Crystal record: Fe6ZnSi (R-3m)

This crystal was derived from Fe6AlSi (R-3m; itself made from Fe3Si by substitution) by replacing Al by Zn.

The geometry is from r2SCAN (VASP, 450 eV cutoff) under symmetry constraints. Values from PBEsol (VASP) and the machine-learned potential PET-OMat-S follow a separate relaxation.

Computing times, on virtual CPUs of a shared Intel Xeon server
Method | k-points | One run
r2SCAN (VASP) | 12×12×12 | 5.4 min on 16 CPUs
PBEsol (VASP) | 12×12×12 | 2.6 min on 8 CPUs
PET-OMat-S | n/a | under 1 s on 1 CPU
One run is the wall time to compute the 8-atom cell from scratch, at fixed geometry with those k-points, plus any analysis of its bands, orbitals and charges, which differs between methods.

r2SCAN tends to overstate a metal's moments. The density of states is a broadened average over interpolated bands, and can be 20% or more from the value at the Fermi level itself. The spins were started parallel, and another order may lie lower.

The crystal is trigonal (R-3m). Its primitive cell in extended XYZ format, in Å:
8
Lattice="-4.0517 0 0 2.0259 -3.5089 0 2.0259 1.1696 6.5634" pbc="T T T"
Zn 0 0 0
Si 2.026 -1.17 3.282
Fe 0 0 2.48
Fe -2.026 -1.17 0.859
Fe 0 -2.339 1.648
Fe 2.026 -1.17 5.704
Fe 0 -2.339 4.084
Fe 0 0 4.915

Formation energy (eV/atom): r2SCAN gives −0.061, PBEsol gives −0.152, PET-OMat-S gives −0.117
Spin moment per atom (μB): r2SCAN gives 1.84, PBEsol gives 1.43
Volume per atom (Å³): r2SCAN gives 11.66, PBEsol gives 10.99, PET-OMat-S gives 11.25
Bulk modulus (GPa): PET-OMat-S gives 107
Density of states at E_F (states/eV per atom): r2SCAN gives 0.88, PBEsol gives 0.90

It has no band gap in r2SCAN, and the states at the Fermi level are mainly Fe d.

At 0 K, PET-OMat-S finds no imaginary vibration in a supercell of 64 atoms.